Relaxed structures: Mg2Zn6S5Se3

In Mg2Zn6S5Se3, one Zn atom in 18 (site 3 of 6) was replaced by Li, Al or Hg. All runs used one cell of 48 atoms, in which the atoms and the lattice relaxed.

Li substituting for Zn (site 3 of 6) in Mg2Zn6S5Se3 (P3m1), 1 in 18, relaxed in r2SCAN:
{"group": "P31m", "cell": {"a": 6.793, "c": 25.86}, "sites": [["Li", "1a", 0, 0, 0.8627], ["Mg", "3c", 0, 0.6665, 0.3772], ["Mg", "3c", 0, 0.6674, 0.1309], ["S", "1a", 0, 0, 0.3448], ["S", "1a", 0, 0, 0.7206], ["S", "2b", "1/3", "2/3", 0.3447], ["S", "2b", "1/3", "2/3", 0.7187], ["S", "3c", 0, 0.6552, 0.8383], ["S", "3c", 0, 0.6663, 0.4722], ["S", "3c", 0, 0.6668, 0.2258], ["Se", "1a", 0, 0, 0.9612], ["Se", "2b", "1/3", "2/3", 0.9615], ["Se", "3c", 0, 0.3322, 0.5952], ["Se", "3c", 0, 0.3342, 0.0908], ["Zn", "1a", 0, 0, 0.2547], ["Zn", "1a", 0, 0, 0.6315], ["Zn", "2b", "1/3", "2/3", 0.2546], ["Zn", "2b", "1/3", "2/3", 0.6298], ["Zn", "2b", "1/3", "2/3", 0.8636], ["Zn", "3c", 0, 0.3293, 0.9961], ["Zn", "3c", 0, 0.3328, 0.5006], ["Zn", "3c", 0, 0.663, 0.7495]]}

Li substituting for Zn (site 3 of 6) in Mg2Zn6S5Se3 (P3m1), 1 in 18, relaxed in PBEsol:
{"group": "P31m", "cell": {"a": 6.752, "c": 25.758}, "sites": [["Li", "1a", 0, 0, 0.8617], ["Mg", "3c", 0, 0.6665, 0.3778], ["Mg", "3c", 0, 0.6674, 0.1311], ["S", "1a", 0, 0, 0.3447], ["S", "1a", 0, 0, 0.721], ["S", "2b", "1/3", "2/3", 0.3446], ["S", "2b", "1/3", "2/3", 0.7189], ["S", "3c", 0, 0.6556, 0.8383], ["S", "3c", 0, 0.6663, 0.473], ["S", "3c", 0, 0.6668, 0.2262], ["Se", "1a", 0, 0, 0.9598], ["Se", "2b", "1/3", "2/3", 0.9607], ["Se", "3c", 0, 0.3321, 0.5956], ["Se", "3c", 0, 0.3342, 0.0896], ["Zn", "1a", 0, 0, 0.2548], ["Zn", "1a", 0, 0, 0.632], ["Zn", "2b", "1/3", "2/3", 0.2547], ["Zn", "2b", "1/3", "2/3", 0.6302], ["Zn", "2b", "1/3", "2/3", 0.8633], ["Zn", "3c", 0, 0.3289, 0.9952], ["Zn", "3c", 0, 0.3328, 0.5011], ["Zn", "3c", 0, 0.6629, 0.7495]]}

Al substituting for Zn (site 3 of 6) in Mg2Zn6S5Se3 (P3m1), 1 in 18, relaxed in r2SCAN:
{"group": "P31m", "cell": {"a": 6.838, "c": 25.737}, "sites": [["Al", "1a", 0, 0, 0.8661], ["Mg", "3c", 0, 0.6656, 0.1311], ["Mg", "3c", 0, 0.6668, 0.3769], ["S", "1a", 0, 0, 0.345], ["S", "1a", 0, 0, 0.7188], ["S", "2b", "1/3", "2/3", 0.3451], ["S", "2b", "1/3", "2/3", 0.7207], ["S", "3c", 0, 0.6665, 0.2259], ["S", "3c", 0, 0.667, 0.4725], ["S", "3c", 0, 0.6774, 0.8392], ["Se", "1a", 0, 0, 0.9605], ["Se", "2b", "1/3", "2/3", 0.9622], ["Se", "3c", 0, 0.332, 0.0907], ["Se", "3c", 0, 0.3343, 0.5958], ["Zn", "1a", 0, 0, 0.2542], ["Zn", "1a", 0, 0, 0.6274], ["Zn", "2b", "1/3", "2/3", 0.2544], ["Zn", "2b", "1/3", "2/3", 0.629], ["Zn", "2b", "1/3", "2/3", 0.867], ["Zn", "3c", 0, 0.3338, 0.4998], ["Zn", "3c", 0, 0.3369, 0.9964], ["Zn", "3c", 0, 0.6692, 0.7457]]}

Al substituting for Zn (site 3 of 6) in Mg2Zn6S5Se3 (P3m1), 1 in 18, relaxed in PBEsol:
{"group": "P31m", "cell": {"a": 6.8, "c": 25.64}, "sites": [["Al", "1a", 0, 0, 0.8655], ["Mg", "3c", 0, 0.6655, 0.1314], ["Mg", "3c", 0, 0.6668, 0.3775], ["S", "1a", 0, 0, 0.3449], ["S", "1a", 0, 0, 0.7191], ["S", "2b", "1/3", "2/3", 0.345], ["S", "2b", "1/3", "2/3", 0.7206], ["S", "3c", 0, 0.6665, 0.2264], ["S", "3c", 0, 0.6669, 0.4734], ["S", "3c", 0, 0.6739, 0.8387], ["Se", "1a", 0, 0, 0.9603], ["Se", "2b", "1/3", "2/3", 0.9617], ["Se", "3c", 0, 0.3319, 0.0898], ["Se", "3c", 0, 0.3342, 0.596], ["Zn", "1a", 0, 0, 0.2543], ["Zn", "1a", 0, 0, 0.6278], ["Zn", "2b", "1/3", "2/3", 0.2545], ["Zn", "2b", "1/3", "2/3", 0.6291], ["Zn", "2b", "1/3", "2/3", 0.8669], ["Zn", "3c", 0, 0.3337, 0.5001], ["Zn", "3c", 0, 0.3367, 0.9959], ["Zn", "3c", 0, 0.6686, 0.7455]]}

Hg substituting for Zn (site 3 of 6) in Mg2Zn6S5Se3 (P3m1), 1 in 18, relaxed in r2SCAN:
{"group": "P31m", "cell": {"a": 6.831, "c": 25.846}, "sites": [["Hg", "1a", 0, 0, 0.8684], ["Mg", "3c", 0, 0.6664, 0.3769], ["Mg", "3c", 0, 0.668, 0.1315], ["S", "1a", 0, 0, 0.3452], ["S", "1a", 0, 0, 0.7198], ["S", "2b", "1/3", "2/3", 0.345], ["S", "2b", "1/3", "2/3", 0.7172], ["S", "3c", 0, 0.644, 0.8361], ["S", "3c", 0, 0.6662, 0.4719], ["S", "3c", 0, 0.667, 0.2264], ["Se", "1a", 0, 0, 0.9698], ["Se", "2b", "1/3", "2/3", 0.9622], ["Se", "3c", 0, 0.332, 0.5946], ["Se", "3c", 0, 0.3352, 0.0922], ["Zn", "1a", 0, 0, 0.2551], ["Zn", "1a", 0, 0, 0.6292], ["Zn", "2b", "1/3", "2/3", 0.2548], ["Zn", "2b", "1/3", "2/3", 0.6272], ["Zn", "2b", "1/3", "2/3", 0.8665], ["Zn", "3c", 0, 0.3326, 0.4998], ["Zn", "3c", 0, 0.3396, 0.9976], ["Zn", "3c", 0, 0.663, 0.7457]]}

Hg substituting for Zn (site 3 of 6) in Mg2Zn6S5Se3 (P3m1), 1 in 18, relaxed in PBEsol:
{"group": "P31m", "cell": {"a": 6.791, "c": 25.742}, "sites": [["Hg", "1a", 0, 0, 0.8679], ["Mg", "3c", 0, 0.6664, 0.3774], ["Mg", "3c", 0, 0.668, 0.1316], ["S", "1a", 0, 0, 0.3451], ["S", "1a", 0, 0, 0.7199], ["S", "2b", "1/3", "2/3", 0.3448], ["S", "2b", "1/3", "2/3", 0.7174], ["S", "3c", 0, 0.6451, 0.8359], ["S", "3c", 0, 0.6662, 0.4727], ["S", "3c", 0, 0.667, 0.2269], ["Se", "1a", 0, 0, 0.969], ["Se", "2b", "1/3", "2/3", 0.9615], ["Se", "3c", 0, 0.332, 0.5949], ["Se", "3c", 0, 0.3353, 0.0913], ["Zn", "1a", 0, 0, 0.2551], ["Zn", "1a", 0, 0, 0.6295], ["Zn", "2b", "1/3", "2/3", 0.2548], ["Zn", "2b", "1/3", "2/3", 0.6275], ["Zn", "2b", "1/3", "2/3", 0.8661], ["Zn", "3c", 0, 0.3327, 0.5002], ["Zn", "3c", 0, 0.3395, 0.9969], ["Zn", "3c", 0, 0.6633, 0.7456]]}
